Relaxed structures: Zn3SSe2

One point defect at a time was put into Zn3SSe2: S vacancy (site 1 of 2); Zn vacancy (site 4 of 6); H interstitial. The perfect cell has 36 atoms. Its lattice was held, and the atoms relaxed.

Zn3SSe2 (P3m1), relaxed in r2SCAN+D4:
{"group": "P3m1", "cell": {"a": 3.92, "c": 19.324}, "sites": [["S", "1a", 0, 0, 0.2965], ["S", "1b", "1/3", "2/3", 0.4544], ["Se", "1a", 0, 0, 0.6179], ["Se", "1a", 0, 0, 0.96], ["Se", "1b", "1/3", "2/3", 0.131], ["Se", "1b", "1/3", "2/3", 0.7889], ["Zn", "1a", 0, 0, 0.176], ["Zn", "1a", 0, 0, 0.491], ["Zn", "1a", 0, 0, 0.8336], ["Zn", "1b", "1/3", "2/3", 0.0046], ["Zn", "1b", "1/3", "2/3", 0.3335], ["Zn", "1b", "1/3", "2/3", 0.6625]]}

A neutral S vacancy (site 1 of 2) in Zn3SSe2 (P3m1), 36-atom cell, relaxed in r2SCAN:
35
Lattice="0 6.8167 0 -5.9034 3.4084 0 0 0 19.3934" pbc="T T T"
Zn -4.04 4.484 0.233
Zn -0.061 4.547 0.152
Zn -1.996 7.898 0.152
Se -0.107 4.573 2.62
Se -1.997 7.846 2.62
Se -4.185 4.401 2.713
Zn -2.087 3.358 3.339
Zn -4.039 6.738 3.339
Zn -0.261 6.666 4.058
S -1.901 3.369 5.692
S -3.936 6.894 5.692
Zn -0.062 4.838 6.221
Zn -1.744 7.752 6.221
Zn -3.51 4.79 6.519
S -1.858 1.147 8.633
S -5.839 8.042 8.633
S -3.873 4.58 8.767
Zn -1.857 3.427 9.407
Zn -3.864 6.904 9.407
Zn -5.875 3.425 9.492
Se -1.92 3.422 11.896
Se -3.9 6.851 11.896
Se -5.87 3.427 11.954
Zn -1.947 1.163 12.831
Zn -3.884 4.574 12.797
Zn -5.87 7.958 12.831
Se -3.932 4.546 15.273
Se -0.011 4.522 15.299
Se -1.993 7.954 15.299
Zn -0.007 6.813 16.142
Zn -1.991 3.404 16.222
Zn -3.951 6.799 16.222
Se -0.049 6.788 18.602
Se -2.041 3.382 18.699
Se -3.995 6.766 18.699

A neutral S vacancy (site 1 of 2) in Zn3SSe2 (P3m1), 36-atom cell, relaxed in PBEsol:
35
Lattice="0 6.7753 0 -5.8675 3.3876 0 0 0 19.2816" pbc="T T T"
Zn -4.019 4.455 0.242
Zn -0.059 4.524 0.157
Zn -1.979 7.849 0.157
Se -0.108 4.555 2.613
Se -1.977 7.791 2.613
Se -4.176 4.364 2.708
Zn -2.078 3.337 3.321
Zn -4.017 6.695 3.321
Zn -0.26 6.625 4.059
S -1.884 3.343 5.657
S -3.914 6.859 5.657
Zn -0.062 4.811 6.179
Zn -1.732 7.703 6.179
Zn -3.494 4.758 6.475
S -1.846 1.141 8.575
S -5.802 7.993 8.575
S -3.85 4.552 8.717
Zn -1.844 3.407 9.34
Zn -3.839 6.862 9.34
Zn -5.839 3.404 9.431
Se -1.907 3.401 11.818
Se -3.876 6.811 11.818
Se -5.835 3.406 11.882
Zn -3.858 4.548 12.718
Zn -1.936 1.157 12.756
Zn -5.833 7.908 12.756
Se -3.905 4.521 15.182
Se -0.011 4.492 15.211
Se -1.983 7.907 15.211
Zn -0.005 6.772 16.042
Zn -1.979 3.384 16.136
Zn -3.926 6.757 16.136
Se -0.047 6.748 18.49
Se -2.029 3.363 18.6
Se -3.969 6.724 18.6

A neutral S vacancy (site 1 of 2) in Zn3SSe2 (P3m1), 36-atom cell, relaxed in r2SCAN+D4:
35
Lattice="0 6.7898 0 -5.8801 3.3949 0 0 0 19.324" pbc="T T T"
Zn -4.025 4.466 0.238
Zn -0.06 4.532 0.154
Zn -1.985 7.867 0.154
Se -0.105 4.562 2.613
Se -1.982 7.812 2.613
Se -4.17 4.382 2.71
Zn -2.076 3.344 3.331
Zn -4.022 6.715 3.331
Zn -0.251 6.645 4.052
S -1.89 3.353 5.675
S -3.921 6.871 5.675
Zn -0.062 4.836 6.196
Zn -1.723 7.713 6.196
Zn -3.512 4.762 6.486
S -1.851 1.14 8.598
S -5.818 8.011 8.598
S -3.864 4.559 8.732
Zn -1.852 3.411 9.365
Zn -3.852 6.875 9.365
Zn -5.853 3.41 9.461
Se -1.914 3.407 11.847
Se -3.886 6.823 11.847
Se -5.849 3.413 11.913
Zn -3.868 4.556 12.749
Zn -1.942 1.159 12.784
Zn -5.848 7.923 12.784
Se -3.915 4.529 15.216
Se -0.012 4.502 15.244
Se -1.987 7.923 15.244
Zn -0.006 6.786 16.08
Zn -1.984 3.391 16.168
Zn -3.936 6.771 16.168
Se -0.048 6.762 18.532
Se -2.033 3.37 18.636
Se -3.978 6.739 18.636

A neutral Zn vacancy (site 4 of 6) in Zn3SSe2 (P3m1), 36-atom cell, spin-polarized, relaxed in r2SCAN:
{"group": "P31m", "cell": {"a": 6.817, "c": 19.393}, "sites": [["S", "1a", 0, 0, 0.2984], ["S", "2b", "1/3", "2/3", 0.2967], ["S", "3c", 0, 0.6552, 0.456], ["Se", "1a", 0, 0, 0.6105], ["Se", "1a", 0, 0, 0.96], ["Se", "2b", "1/3", "2/3", 0.6182], ["Se", "2b", "1/3", "2/3", 0.9594], ["Se", "3c", 0, 0.6673, 0.1312], ["Se", "3c", 0, 0.6677, 0.788], ["Zn", "1a", 0, 0, 0.1793], ["Zn", "1a", 0, 0, 0.8334], ["Zn", "2b", "1/3", "2/3", 0.1776], ["Zn", "2b", "1/3", "2/3", 0.4875], ["Zn", "2b", "1/3", "2/3", 0.8324], ["Zn", "3c", 0, 0.6654, 0.338], ["Zn", "3c", 0, 0.6665, 0.0052], ["Zn", "3c", 0, 0.6764, 0.6596]]}

A neutral Zn vacancy (site 4 of 6) in Zn3SSe2 (P3m1), 36-atom cell, spin-polarized, relaxed in PBEsol:
{"group": "P31m", "cell": {"a": 6.775, "c": 19.282}, "sites": [["S", "1a", 0, 0, 0.701], ["S", "2b", "1/3", "2/3", 0.7025], ["S", "3c", 0, 0.3407, 0.5431], ["Se", "1a", 0, 0, 0.0399], ["Se", "1a", 0, 0, 0.3928], ["Se", "2b", "1/3", "2/3", 0.0409], ["Se", "2b", "1/3", "2/3", 0.3822], ["Se", "3c", 0, 0.3318, 0.2127], ["Se", "3c", 0, 0.3328, 0.8685], ["Zn", "1a", 0, 0, 0.1665], ["Zn", "1a", 0, 0, 0.8202], ["Zn", "2b", "1/3", "2/3", 0.1681], ["Zn", "2b", "1/3", "2/3", 0.513], ["Zn", "2b", "1/3", "2/3", 0.8216], ["Zn", "3c", 0, 0.3215, 0.341], ["Zn", "3c", 0, 0.3338, 0.9946], ["Zn", "3c", 0, 0.3345, 0.6614]]}

A neutral Zn vacancy (site 4 of 6) in Zn3SSe2 (P3m1), 36-atom cell, spin-polarized, relaxed in r2SCAN+D4:
{"group": "P31m", "cell": {"a": 6.79, "c": 19.324}, "sites": [["S", "1a", 0, 0, 0.2985], ["S", "2b", "1/3", "2/3", 0.2971], ["S", "3c", 0, 0.6582, 0.4566], ["Se", "1a", 0, 0, 0.609], ["Se", "1a", 0, 0, 0.96], ["Se", "2b", "1/3", "2/3", 0.6181], ["Se", "2b", "1/3", "2/3", 0.9592], ["Se", "3c", 0, 0.6671, 0.1312], ["Se", "3c", 0, 0.668, 0.7876], ["Zn", "1a", 0, 0, 0.1793], ["Zn", "1a", 0, 0, 0.8335], ["Zn", "2b", "1/3", "2/3", 0.178], ["Zn", "2b", "1/3", "2/3", 0.4874], ["Zn", "2b", "1/3", "2/3", 0.8321], ["Zn", "3c", 0, 0.6659, 0.3384], ["Zn", "3c", 0, 0.6662, 0.0053], ["Zn", "3c", 0, 0.6773, 0.6593]]}

A neutral H interstitial in Zn3SSe2 (P3m1), 36-atom cell, spin-polarized, relaxed in r2SCAN:
{"group": "P31m", "cell": {"a": 6.817, "c": 19.393}, "sites": [["H", "1a", 0, 0, 0.3991], ["S", "1a", 0, 0, 0.4831], ["S", "2b", "1/3", "2/3", 0.4552], ["S", "3c", 0, 0.3442, 0.293], ["Se", "1a", 0, 0, 0.133], ["Se", "1a", 0, 0, 0.7889], ["Se", "2b", "1/3", "2/3", 0.1281], ["Se", "2b", "1/3", "2/3", 0.7942], ["Se", "3c", 0, 0.3307, 0.9611], ["Se", "3c", 0, 0.3404, 0.6239], ["Zn", "1a", 0, 0, 0.007], ["Zn", "1a", 0, 0, 0.3132], ["Zn", "1a", 0, 0, 0.6615], ["Zn", "2b", "1/3", "2/3", 0.0027], ["Zn", "2b", "1/3", "2/3", 0.333], ["Zn", "2b", "1/3", "2/3", 0.6694], ["Zn", "3c", 0, 0.3291, 0.8355], ["Zn", "3c", 0, 0.3398, 0.1734], ["Zn", "3c", 0, 0.3459, 0.4976]]}

A neutral H interstitial in Zn3SSe2 (P3m1), 36-atom cell, spin-polarized, relaxed in PBEsol:
{"group": "P31m", "cell": {"a": 6.775, "c": 19.282}, "sites": [["H", "1a", 0, 0, 0.5996], ["S", "1a", 0, 0, 0.5177], ["S", "2b", "1/3", "2/3", 0.545], ["S", "3c", 0, 0.6557, 0.7064], ["Se", "1a", 0, 0, 0.2118], ["Se", "1a", 0, 0, 0.8664], ["Se", "2b", "1/3", "2/3", 0.2059], ["Se", "2b", "1/3", "2/3", 0.8718], ["Se", "3c", 0, 0.6597, 0.3766], ["Se", "3c", 0, 0.6697, 0.0389], ["Zn", "1a", 0, 0, 0.3389], ["Zn", "1a", 0, 0, 0.6877], ["Zn", "1a", 0, 0, 0.9924], ["Zn", "2b", "1/3", "2/3", 0.3306], ["Zn", "2b", "1/3", "2/3", 0.6672], ["Zn", "2b", "1/3", "2/3", 0.9973], ["Zn", "3c", 0, 0.6527, 0.5026], ["Zn", "3c", 0, 0.6599, 0.8262], ["Zn", "3c", 0, 0.6713, 0.1645]]}

A neutral H interstitial in Zn3SSe2 (P3m1), 36-atom cell, spin-polarized, relaxed in r2SCAN+D4:
{"group": "P31m", "cell": {"a": 6.79, "c": 19.324}, "sites": [["H", "1a", 0, 0, 0.3991], ["S", "1a", 0, 0, 0.4834], ["S", "2b", "1/3", "2/3", 0.4551], ["S", "3c", 0, 0.3441, 0.2932], ["Se", "1a", 0, 0, 0.1331], ["Se", "1a", 0, 0, 0.7886], ["Se", "2b", "1/3", "2/3", 0.1281], ["Se", "2b", "1/3", "2/3", 0.7942], ["Se", "3c", 0, 0.3305, 0.9611], ["Se", "3c", 0, 0.3406, 0.6237], ["Zn", "1a", 0, 0, 0.0072], ["Zn", "1a", 0, 0, 0.3132], ["Zn", "1a", 0, 0, 0.6612], ["Zn", "2b", "1/3", "2/3", 0.0027], ["Zn", "2b", "1/3", "2/3", 0.3331], ["Zn", "2b", "1/3", "2/3", 0.6695], ["Zn", "3c", 0, 0.3288, 0.8355], ["Zn", "3c", 0, 0.3398, 0.1735], ["Zn", "3c", 0, 0.3459, 0.4974]]}
